Computed properties of SnCd2Zn3O6 (P3m1)

This crystal was built from MgCd2Zn3O6 (P3m1; itself made from ZnO by substitution) by replacing Mg by Sn.

How was it computed?
PBE: plane-wave DFT (VASP), gave the structure
PET-OMat-S: machine-learned potential, relaxed for itself

Computing times, on virtual CPUs of a shared server
Method | k-points | One run
PBE (VASP) | 10×10×2 | 1.9 min on 2 CPUs
r2SCAN (VASP) | 10×10×2 | 18 min on 6 CPUs
PET-OMat-S | n/a | under 1 s on 1 CPU
One run is the wall time to compute the 12-atom cell from scratch, at fixed geometry with those k-points, plus any analysis of its bands, orbitals and charges, which differs between methods.

A machine-learned potential finds that this structure, once disturbed, distorts and gains at least 11 meV per atom. The density of states is a broadened average over interpolated bands, and can be 20% or more from the value at the Fermi level itself.

Where are the atoms?
The crystal is trigonal (P3m1). Its primitive cell in POSCAR format:
SnCd2Zn3O6
1.0
-1.715 -2.9704 0
-1.715 2.9704 0
0 0 -17.5753
O Sn Zn Cd
6 1 3 2
Direct
0.3333 0.6667 0.727
0.6667 0.3333 0.8725
0.3333 0.6667 0.3783
0.6667 0.3333 0.5231
0.3333 0.6667 0.0532
0.6667 0.3333 0.1983
0.6667 0.3333 0.6604
0.3333 0.6667 0.8423
0.3333 0.6667 0.4904
0.3333 0.6667 0.1661
0.6667 0.3333 0.0018
0.6667 0.3333 0.3261

What does the calculation predict?
Property | Method and value
Formation energy (eV/atom) | PBE gives −1.147
Volume per atom (Å³) | PBE gives 14.92, PET-OMat-S gives 14.93
Density of states within 0.4 eV of E_F (states/eV per atom) | PBE gives 0.08

It has no band gap in PBE.

What is known of its stability?
At 0 K, PET-OMat-S finds a vibration that is very soft or unstable.